Relaxed structures: CdS

Hydrostatic pressure was applied to CdS. The atoms and the lattice relaxed at each pressure.

CdS (P63mc), relaxed in RPBE (VASP):
{"group": "P6_3mc", "cell": {"a": 4.253, "c": 13.866}, "sites": [["Cd", "2a", 0, 0, 0.4997], ["Cd", "2b", "1/3", "2/3", 0.2499], ["S", "2a", 0, 0, 0.1876], ["S", "2b", "1/3", "2/3", 0.4378]]}

CdS (P63mc), at 0.5 GPa, relaxed in PBE (Quantum ESPRESSO):
{"group": "P6_3mc", "cell": {"a": 4.188, "c": 13.654}, "sites": [["Cd", "2a", 0, 0, 0.4997], ["Cd", "2b", "1/3", "2/3", 0.2499], ["S", "2a", 0, 0, 0.1876], ["S", "2b", "1/3", "2/3", 0.4378]]}

CdS (P63mc), at 0.5 GPa, relaxed in RPBE (VASP):
{"group": "P6_3mc", "cell": {"a": 4.239, "c": 13.819}, "sites": [["Cd", "2a", 0, 0, 0.4997], ["Cd", "2b", "1/3", "2/3", 0.2499], ["S", "2a", 0, 0, 0.1876], ["S", "2b", "1/3", "2/3", 0.4378]]}

CdS (P63mc), at 0.5 GPa, relaxed in LDA (SIESTA):
{"group": "P6_3mc", "cell": {"a": 4.053, "c": 13.223}, "sites": [["Cd", "2a", 0, 0, 0.5], ["Cd", "2b", "1/3", "2/3", 0.2498], ["S", "2a", 0, 0, 0.1876], ["S", "2b", "1/3", "2/3", 0.4376]]}

CdS (P63mc), at 1 GPa, relaxed in PBE (Quantum ESPRESSO):
{"group": "P6_3mc", "cell": {"a": 4.175, "c": 13.615}, "sites": [["Cd", "2a", 0, 0, 0.4997], ["Cd", "2b", "1/3", "2/3", 0.2499], ["S", "2a", 0, 0, 0.1876], ["S", "2b", "1/3", "2/3", 0.4378]]}

CdS (P63mc), at 1 GPa, relaxed in RPBE (VASP):
{"group": "P6_3mc", "cell": {"a": 4.225, "c": 13.775}, "sites": [["Cd", "2a", 0, 0, 0.4997], ["Cd", "2b", "1/3", "2/3", 0.2499], ["S", "2a", 0, 0, 0.1876], ["S", "2b", "1/3", "2/3", 0.4378]]}

CdS (P63mc), at 1 GPa, relaxed in LDA (SIESTA):
{"group": "P6_3mc", "cell": {"a": 4.044, "c": 13.195}, "sites": [["Cd", "2a", 0, 0, 0.5], ["Cd", "2b", "1/3", "2/3", 0.2498], ["S", "2a", 0, 0, 0.1876], ["S", "2b", "1/3", "2/3", 0.4376]]}

CdS (P63mc), at 1.5 GPa, relaxed in PBE (Quantum ESPRESSO):
{"group": "P6_3mc", "cell": {"a": 4.164, "c": 13.577}, "sites": [["Cd", "2a", 0, 0, 0.4997], ["Cd", "2b", "1/3", "2/3", 0.2499], ["S", "2a", 0, 0, 0.1876], ["S", "2b", "1/3", "2/3", 0.4378]]}

CdS (P63mc), at 1.5 GPa, relaxed in RPBE (VASP):
{"group": "P6_3mc", "cell": {"a": 4.211, "c": 13.731}, "sites": [["Cd", "2a", 0, 0, 0.4997], ["Cd", "2b", "1/3", "2/3", 0.2499], ["S", "2a", 0, 0, 0.1876], ["S", "2b", "1/3", "2/3", 0.4378]]}
